Orthorhombic Zr3RuW2Si3 from first principles

Zr3RuW2Si3 was derived from ZrRuSi (P-62m) by replacing 66.7% of the Ru by W in an ordered pattern.

PBE: plane-wave DFT, gave the structure
MACE-MPA-0: machine-learned potential, relaxed for itself
r2SCAN: meta-GGA DFT, at the PBE geometry

Computing times, on virtual CPUs of a shared Intel Xeon (Granite Rapids) server
Method | k-points | One run
PBE | 5×5×8 | 2.5 min on 2 CPUs
r2SCAN | 5×5×8 | 4.7 min on 2 CPUs
MACE-MPA-0 | n/a | under 1 s on 1 CPU
One run is the wall time to compute the 9-atom cell from scratch, at fixed geometry with those k-points, plus any analysis of its bands, orbitals and charges, which differs between methods.

The density of states is a broadened average over interpolated bands, and can be 20% or more from the value at the Fermi level itself. The spins were started parallel, and another order may lie lower.

Property | Method and value
Formation energy (eV/atom) | PBE gives −0.696, MACE-MPA-0 gives −0.717
Spin moment per atom (μB) | PBE gives 0.01, r2SCAN gives 0.02
Volume per atom (Å³) | PBE gives 16.56, MACE-MPA-0 gives 16.46
Bulk modulus (GPa) | MACE-MPA-0 gives 189
Density of states within 0.4 eV of E_F (states/eV per atom) | PBE gives 0.59, r2SCAN gives 0.53

It has no band gap in PBE, and the states at the Fermi level are mainly W d, Zr d and Ru d.

At 0 K, MACE-MPA-0 finds it unstable, with imaginary vibration in a supercell of 72 atoms (down to 28i cm⁻¹).

Orthorhombic, Amm2 (No. 38), with a = 3.495 Å, b = 12.195 Å, c = 6.996 Å
Si 2b (1/2, 0, 0.010), 4d (0, 0.1658, 0.498)
Zr 4e (1/2, 0.2040, 0.199), 2b (1/2, 0, 0.596)
W 4d (0, 0.3740, 0.373)
Ru 2a (0, 0, 0.255)